Monoclinic Fe2Pd8Au from first principles

The starting structure is a calculated one from the Alexandria database (agm003519437).

The geometry is from r2SCAN (our DFT code, 500 eV cutoff) under symmetry constraints. Single-point runs followed with the hybrid HSE06 (our DFT code). Values from PBEsol (our DFT code) follow a separate relaxation.

Computing times, on virtual CPUs of a shared AMD EPYC server
Method | k-points | One run
r2SCAN (our DFT code) | 8×8×5 | 2.2 min on 6 CPUs
r2SCAN (VASP) | 8×8×5 | not given
PBEsol (our DFT code) | 8×8×5 | 1.9 min on 2 CPUs
HSE06 (our DFT code) | 8×8×5 | 1.7 min on 16 CPUs
HSE12 (our DFT code) | 8×8×5 | 2.4 min on 16 CPUs
PBEsol+DMFT (w2dynamics) | 10×6×10 | not given
One run is the wall time to compute the 11-atom cell from scratch, at fixed geometry with those k-points, plus any analysis of its bands, orbitals and charges, which differs between methods. DMFT's k-points and times are for primitive cells, which can have fewer atoms, and one run covers its bands and all the iterations of its loop.

HSE06 tends to make a metal's bands too wide and its moments too large, so a GGA is often nearer to measurement. The density of states is a broadened average over interpolated bands, and can be 20% or more from the value at the Fermi level itself. Bulk Fe2Pd8Au was computed with parallel spins. At its relaxed geometry under PBEsol, the lower of two antiparallel starts ends within 15 meV per magnetic atom, so the true order is left open.

The crystal is monoclinic (C2/m). Its primitive cell in extended XYZ format, in Å:
11
Lattice="6.9369 -1.9707 -0.0342 6.9369 1.9707 -0.0342 -1.8095 0 5.97" pbc="T T T"
Fe 3.198 0 2.058
Fe 8.866 0 3.844
Pd 0.562 0 2.773
Pd 11.502 0 3.129
Pd 0.872 0 5.459
Pd 11.192 0 0.443
Pd 3.455 0 4.693
Pd 8.61 0 1.209
Pd 5.789 0 1.609
Pd 6.276 0 4.292
Au 0 0 0

Property | r2SCAN | HSE06 | PBEsol
Formation energy (eV/atom) | −0.148 | n/a | −0.078
Spin moment per atom (μB) | 0.83 | 0.85 | 0.80
Volume per atom (Å³) | 14.82 | n/a | 14.38
Bulk modulus (GPa) | n/a | n/a | 194
Density of states within 0.4 eV of E_F (states/eV per atom) | 0.66 | 0.41 | 0.87
Shear modulus (GPa) | n/a | n/a | 67

It has no band gap in r2SCAN, and the states at the Fermi level are mainly Pd d and Fe d. It has none in HSE06 or HSE12 either. The force field EAM disagrees on the shear modulus, giving 50 GPa. Dynamical mean-field theory (PBEsol+DMFT in w2dynamics; U = 6.6 eV and J = 0.82 eV on Fe d; U = 5.1 eV and J = 0.7 eV on Pd d) describes the paramagnet at 600 K. Such results depend on U and J. The paramagnet is a bad metal, in which d electrons of Fe scatter too strongly to form quasiparticles, so it has no mass enhancement. It has unscreened d moments of up to 3.1 μB.

At 0 K, PBEsol finds no imaginary vibration at the zone centre.